Relaxed structures: PdNi2Al3

In PdNi2Al3, every Ni atom was replaced by Cu or Pt. Each began in the structure of PdNi2Al3, and the atoms and the lattice relaxed within its symmetry.

PdNi2Al3 (P4/mmm), relaxed in r2SCAN (our DFT code):
{"group": "P4/mmm", "cell": {"a": 2.905, "c": 8.942}, "sites": [["Al", "1d", 0.5, 0.5, 0.5], ["Al", "2h", 0.5, 0.5, 0.1847], ["Ni", "2g", 0, 0, 0.3417], ["Pd", "1a", 0, 0, 0]]}

PdNi2Al3 (P4/mmm), relaxed in rev-vdW-DF2 (VASP):
{"group": "P4/mmm", "cell": {"a": 2.922, "c": 8.96}, "sites": [["Al", "1d", 0.5, 0.5, 0.5], ["Al", "2h", 0.5, 0.5, 0.1843], ["Ni", "2g", 0, 0, 0.3413], ["Pd", "1a", 0, 0, 0]]}

PdNi2Al3 (P4/mmm), relaxed in OFR2 (VASP):
{"group": "P4/mmm", "cell": {"a": 2.896, "c": 8.93}, "sites": [["Al", "1d", 0.5, 0.5, 0.5], ["Al", "2h", 0.5, 0.5, 0.1847], ["Ni", "2g", 0, 0, 0.3417], ["Pd", "1a", 0, 0, 0]]}

PdNi2Al3 (P4/mmm), relaxed in HSE06 (our DFT code):
{"group": "P4/mmm", "cell": {"a": 2.885, "c": 9.084}, "sites": [["Al", "1d", 0.5, 0.5, 0.5], ["Al", "2h", 0.5, 0.5, 0.1851], ["Ni", "2g", 0, 0, 0.3415], ["Pd", "1a", 0, 0, 0]]}

PdNi2Al3 (P4/mmm), relaxed in WC (SIESTA):
{"group": "P4/mmm", "cell": {"a": 2.911, "c": 8.958}, "sites": [["Al", "1d", 0.5, 0.5, 0.5], ["Al", "2h", 0.5, 0.5, 0.1841], ["Ni", "2g", 0, 0, 0.3417], ["Pd", "1a", 0, 0, 0]]}

PdCu2Al3 (P4/mmm), unstable to distortion according to a learned potential, relaxed in PBEsol (our DFT code):
{"group": "P4/mmm", "cell": {"a": 3.046, "c": 8.605}, "sites": [["Al", "1d", 0.5, 0.5, 0.5], ["Al", "2h", 0.5, 0.5, 0.173], ["Cu", "2g", 0, 0, 0.3397], ["Pd", "1a", 0, 0, 0]]}

PdCu2Al3 (P4/mmm), unstable to distortion according to a learned potential, relaxed in rev-vdW-DF2 (VASP):
{"group": "P4/mmm", "cell": {"a": 3.076, "c": 8.622}, "sites": [["Al", "1d", 0.5, 0.5, 0.5], ["Al", "2h", 0.5, 0.5, 0.1727], ["Cu", "2g", 0, 0, 0.3397], ["Pd", "1a", 0, 0, 0]]}

PdCu2Al3 (P4/mmm), unstable to distortion according to a learned potential, relaxed in OFR2 (VASP):
{"group": "P4/mmm", "cell": {"a": 3.035, "c": 8.623}, "sites": [["Al", "1d", 0.5, 0.5, 0.5], ["Al", "2h", 0.5, 0.5, 0.1734], ["Cu", "2g", 0, 0, 0.3397], ["Pd", "1a", 0, 0, 0]]}

PdCu2Al3 (P4/mmm), unstable to distortion according to a learned potential, relaxed in r2SCAN+rVV10 (our DFT code):
{"group": "P4/mmm", "cell": {"a": 3.029, "c": 8.668}, "sites": [["Al", "1d", 0.5, 0.5, 0.5], ["Al", "2h", 0.5, 0.5, 0.1733], ["Cu", "2g", 0, 0, 0.3397], ["Pd", "1a", 0, 0, 0]]}

PdCu2Al3 (P4/mmm), unstable to distortion according to a learned potential, relaxed in HSE06 (our DFT code):
{"group": "P4/mmm", "cell": {"a": 3.052, "c": 8.769}, "sites": [["Al", "1d", 0.5, 0.5, 0.5], ["Al", "2h", 0.5, 0.5, 0.1692], ["Cu", "2g", 0, 0, 0.338], ["Pd", "1a", 0, 0, 0]]}

PdCu2Al3 (P4/mmm), unstable to distortion according to a learned potential, relaxed in WC (SIESTA):
{"group": "P4/mmm", "cell": {"a": 3.062, "c": 8.624}, "sites": [["Al", "1d", 0.5, 0.5, 0.5], ["Al", "2h", 0.5, 0.5, 0.1729], ["Cu", "2g", 0, 0, 0.3399], ["Pd", "1a", 0, 0, 0]]}

PdPt2Al3 (P4/mmm), relaxed in PBEsol (our DFT code):
{"group": "P4/mmm", "cell": {"a": 3.07, "c": 9.068}, "sites": [["Al", "1d", 0.5, 0.5, 0.5], ["Al", "2h", 0.5, 0.5, 0.1662], ["Pd", "1a", 0, 0, 0], ["Pt", "2g", 0, 0, 0.3338]]}

PdPt2Al3 (P4/mmm), relaxed in rev-vdW-DF2 (VASP):
{"group": "P4/mmm", "cell": {"a": 3.089, "c": 9.115}, "sites": [["Al", "1d", 0.5, 0.5, 0.5], ["Al", "2h", 0.5, 0.5, 0.1664], ["Pd", "1a", 0, 0, 0], ["Pt", "2g", 0, 0, 0.3337]]}

PdPt2Al3 (P4/mmm), relaxed in OFR2 (VASP):
{"group": "P4/mmm", "cell": {"a": 3.07, "c": 9.053}, "sites": [["Al", "1d", 0.5, 0.5, 0.5], ["Al", "2h", 0.5, 0.5, 0.1665], ["Pd", "1a", 0, 0, 0], ["Pt", "2g", 0, 0, 0.3338]]}

PdPt2Al3 (P4/mmm), relaxed in r2SCAN+rVV10 (our DFT code):
{"group": "P4/mmm", "cell": {"a": 3.068, "c": 9.072}, "sites": [["Al", "1d", 0.5, 0.5, 0.5], ["Al", "2h", 0.5, 0.5, 0.1665], ["Pd", "1a", 0, 0, 0], ["Pt", "2g", 0, 0, 0.3342]]}

PdPt2Al3 (P4/mmm), relaxed in HSE06 (our DFT code):
{"group": "P4/mmm", "cell": {"a": 3.069, "c": 9.132}, "sites": [["Al", "1d", 0.5, 0.5, 0.5], ["Al", "2h", 0.5, 0.5, 0.1667], ["Pd", "1a", 0, 0, 0], ["Pt", "2g", 0, 0, 0.3348]]}

PdPt2Al3 (P4/mmm), relaxed in WC (SIESTA):
{"group": "P4/mmm", "cell": {"a": 3.082, "c": 9.105}, "sites": [["Al", "1d", 0.5, 0.5, 0.5], ["Al", "2h", 0.5, 0.5, 0.166], ["Pd", "1a", 0, 0, 0], ["Pt", "2g", 0, 0, 0.3338]]}

PdPt2Al3 (P4/mmm), held on the lattice of PdNi2Al3, relaxed in r2SCAN (our DFT code):
{"group": "P4/mmm", "cell": {"a": 2.905, "c": 8.942}, "sites": [["Al", "1d", 0.5, 0.5, 0.5], ["Al", "2h", 0.5, 0.5, 0.1642], ["Pd", "1a", 0, 0, 0], ["Pt", "2g", 0, 0, 0.3327]]}

PdPt2Al3 (P4/mmm), held on the lattice of PdNi2Al3, relaxed in PBEsol (our DFT code):
{"group": "P4/mmm", "cell": {"a": 2.903, "c": 8.916}, "sites": [["Al", "1d", 0.5, 0.5, 0.5], ["Al", "2h", 0.5, 0.5, 0.1639], ["Pd", "1a", 0, 0, 0], ["Pt", "2g", 0, 0, 0.3326]]}

PdPt2Al3 (P4/mmm), held on the lattice of PdNi2Al3, relaxed in rev-vdW-DF2 (VASP):
{"group": "P4/mmm", "cell": {"a": 2.922, "c": 8.96}, "sites": [["Al", "1d", 0.5, 0.5, 0.5], ["Al", "2h", 0.5, 0.5, 0.164], ["Pd", "1a", 0, 0, 0], ["Pt", "2g", 0, 0, 0.3325]]}

PdPt2Al3 (P4/mmm), held on the lattice of PdNi2Al3, relaxed in OFR2 (VASP):
{"group": "P4/mmm", "cell": {"a": 2.896, "c": 8.93}, "sites": [["Al", "1d", 0.5, 0.5, 0.5], ["Al", "2h", 0.5, 0.5, 0.1639], ["Pd", "1a", 0, 0, 0], ["Pt", "2g", 0, 0, 0.3324]]}

PdPt2Al3 (P4/mmm), held on the lattice of PdNi2Al3, relaxed in r2SCAN+rVV10 (our DFT code):
{"group": "P4/mmm", "cell": {"a": 2.898, "c": 8.922}, "sites": [["Al", "1d", 0.5, 0.5, 0.5], ["Al", "2h", 0.5, 0.5, 0.1641], ["Pd", "1a", 0, 0, 0], ["Pt", "2g", 0, 0, 0.3327]]}

PdPt2Al3 (P4/mmm), held on the lattice of PdNi2Al3, relaxed in HSE06 (our DFT code):
{"group": "P4/mmm", "cell": {"a": 2.885, "c": 9.083}, "sites": [["Al", "1d", 0.5, 0.5, 0.5], ["Al", "2h", 0.5, 0.5, 0.1642], ["Pd", "1a", 0, 0, 0], ["Pt", "2g", 0, 0, 0.3334]]}

PdPt2Al3 (P4/mmm), held on the lattice of PdNi2Al3, relaxed in WC (SIESTA):
{"group": "P4/mmm", "cell": {"a": 2.911, "c": 8.958}, "sites": [["Al", "1d", 0.5, 0.5, 0.5], ["Al", "2h", 0.5, 0.5, 0.1636], ["Pd", "1a", 0, 0, 0], ["Pt", "2g", 0, 0, 0.3324]]}
